Trigonal Mn2Ni3 from first principles

Mn2Ni3 was built from Mn2Fe3 (R-3m; itself made from Fe by substitution) by replacing Fe by Ni.

PBEsol: plane-wave DFT (VASP), gave the structure
PET-OMat-S: machine-learned potential, relaxed for itself
MS-PBEl: meta-GGA DFT (VASP), at the PBEsol geometry

Computing times, on virtual CPUs of a shared Intel Xeon server
Method | k-points | One run
PBEsol (VASP) | 18×18×4 | not given
MS-PBEl (VASP) | 18×18×4 | not given
PET-OMat-S | n/a | 1.6 s on 1 CPU
PBEsol+DMFT (w2dynamics) | 16×16×16 | 11 min on 16 CPUs
One run is the wall time to compute the 5-atom cell from scratch, at fixed geometry with those k-points, plus any analysis of its bands, orbitals and charges, which differs between methods. DMFT's k-points and times are for primitive cells, which can have fewer atoms, and one run covers its bands and all the iterations of its loop.

The formation energy's elemental references include antiferromagnetic fcc Mn. MS-PBEl is a meta-GGA “made simple”, meant for molecules on metals. The density of states is a broadened average over interpolated bands, and can be 20% or more from the value at the Fermi level itself. The spins were started parallel, and another order may lie lower. A review of the runs doubts the spin moment per atom, density of states and formation energy from PBEsol (VASP), as the run may have ended in a false, metastable or unconverged electronic or spin state.

Trigonal, R-3m (No. 166, hexagonal axes), with a = 2.439 Å, c = 30.008 Å
Mn 6c (0, 0, 0.3013)
Ni 6c (0, 0, 0.0993), 3b (0, 0, 1/2)

Formation energy (eV/atom): PBEsol gives 0.010, PET-OMat-S gives 0.000
Spin moment per atom (μB): PBEsol gives 0.00, MS-PBEl gives 0.86
Volume per atom (Å³): PBEsol gives 10.31, PET-OMat-S gives 10.75
Bulk modulus (GPa): PET-OMat-S gives 191
Density of states at E_F (states/eV per atom): PBEsol gives 1.88, MS-PBEl gives 1.23

It has no band gap in PBEsol, and the states at the Fermi level are mainly Ni d and Mn d. With 24×24×5 k-points in place of 18×18×4, PBEsol converged to another spin state. The force field MEAM disagrees on the volume per atom, giving 11.54 Å³. Dynamical mean-field theory (PBEsol+DMFT in w2dynamics; U = 6 eV and J = 0.76 eV on Mn d; U = 8.5 eV and J = 0.93 eV on Ni d) describes the paramagnet at 600 K. Such results depend on U and J. The paramagnet is a Fermi liquid. It has a mass enhancement of 1.8 and no large unscreened d moment.

At 0 K, PET-OMat-S finds no imaginary vibration in a supercell of 80 atoms.